Crystal record: HfTi3V2C3N3 (Pmm2)

HfTi3V2C3N3 was derived from ZrTi3V2N6 (Pmm2; itself made from TiN by substitution) by replacing Zr by Hf, then replacing 50% of the N by C in an ordered pattern.

Method
Structure relaxed by PBEsol in the program VASP. Relaxed separately: the machine-learned potential PET-OMat-S.

Computing times, on virtual CPUs of a shared server
Method | k-points | One run
PBEsol (VASP) | 11×8×4 | 2.8 min on 4 CPUs
revTPSS (VASP) | 11×8×4 | 6 min on 8 CPUs
PET-OMat-S | n/a | under 1 s on 1 CPU
One run is the wall time to compute the 12-atom cell from scratch, at fixed geometry with those k-points, plus any analysis of its bands, orbitals and charges, which differs between methods.

The density of states is a broadened average over interpolated bands, and can be 20% or more from the value at the Fermi level itself. The formation energy's elemental references include diamond-cubic C.

Structure
data_HfTi3V2C3N3
_symmetry_space_group_name_H-M 'Pmm2'
_symmetry_Int_Tables_number 25
_cell_length_a 3.005
_cell_length_b 4.291
_cell_length_c 8.973
_cell_angle_alpha 90
_cell_angle_beta 90
_cell_angle_gamma 90
loop_
_atom_site_label
_atom_site_fract_x
_atom_site_fract_y
_atom_site_fract_z
C1 0 0.5 0.6635
N1 0.5 0 0.513
C2 0 0.5 0.3377
N2 0.5 0 0.1609
C3 0 0.5 0.9965
N3 0.5 0 0.8297
Ti1 0 0 0.9919
Ti2 0.5 0.5 0.8283
Ti3 0.5 0.5 0.1644
V1 0 0 0.6701
V2 0.5 0.5 0.5042
Hf1 0 0 0.3399

Properties
Method | Formation energy (eV/atom) | Volume per atom (Å³) | Bulk modulus (GPa) | Density of states within 0.4 eV of E_F (states/eV per atom)
PBEsol | −1.245 | 9.64 | n/a | 0.43
PET-OMat-S | −1.139 | 9.96 | 260 | n/a

It has no band gap in PBEsol, and the states at the Fermi level are mainly V d and Ti d.

Stability
At 0 K, PET-OMat-S finds it unstable, with imaginary vibration in a supercell of 48 atoms (down to 157i cm⁻¹).